Crystal record: Sr7CaRu4Ga4 (R3m)

This crystal was derived from Sr2RuGa (R3m) by replacing 12.5% of the Sr by Ca in an ordered pattern.

r2SCAN: meta-GGA DFT (our DFT code), gave the structure
HSE06: hybrid DFT (our DFT code), relaxed for itself
PBEsol: plane-wave DFT (our DFT code), relaxed for itself
PET-OMAD-S: machine-learned potential, relaxed for itself

Computing times, on virtual CPUs of a shared AMD EPYC server
Method | k-points | One run
r2SCAN (our DFT code) | 5×5×5 | 1.7 min on 2 CPUs
r2SCAN (GPAW) | 5×5×5 | not given
PBEsol (our DFT code) | 5×5×5 | 2 min on 1 CPU
r2SCAN+D3(BJ)-ATM (our DFT code) | 5×5×5 | 84 s on 2 CPUs
HSE06 (our DFT code) | 5×5×5 | 82 s on 16 CPUs
HSE03 (our DFT code) | 5×5×5 | 80 s on 16 CPUs
PET-OMAD-S | n/a | under 1 s on 1 CPU
One run is the wall time to compute the 16-atom cell from scratch, at fixed geometry with those k-points, plus any analysis of its bands, orbitals and charges, which differs between methods.

HSE06 tends to make a metal's bands too wide and its moments too large, so a GGA is often nearer to measurement. The density of states is a broadened average over interpolated bands, and can be 20% or more from the value at the Fermi level itself.

data_Sr7CaRu4Ga4
_symmetry_space_group_name_H-M 'R3m'
_symmetry_Int_Tables_number 160
_cell_length_a 8.551
_cell_length_b 8.551
_cell_length_c 24.627
_cell_angle_alpha 90
_cell_angle_beta 90
_cell_angle_gamma 120
loop_
_atom_site_label
_atom_site_fract_x
_atom_site_fract_y
_atom_site_fract_z
Ga1 0 0 0.2489
Ga2 0.5001 0.0001 0.249
Ca1 0 0 0.9923
Sr1 0.5001 0.0001 0.0006
Sr2 0.1664 0.3328 0.1632
Sr3 0 0 0.8308
Ru1 0.3336 0.1668 0.2489
Ru2 0 0 0.582

Property | Method and value
Formation energy (eV/atom) | r2SCAN gives −0.233, HSE06 gives −0.200, PBEsol gives −0.168, PET-OMAD-S gives −0.188
Volume per atom (Å³) | r2SCAN gives 32.49, HSE06 gives 32.54, PBEsol gives 31.24, PET-OMAD-S gives 30.96
Bulk modulus (GPa) | PET-OMAD-S gives 41
Density of states within 0.4 eV of E_F (states/eV per atom) | r2SCAN gives 0.65, HSE06 gives 0.57, PBEsol gives 0.69

It has no band gap in r2SCAN. It has none in HSE06 or HSE03 either.

At 0 K, PET-OMAD-S finds no imaginary vibration in a supercell of 64 atoms.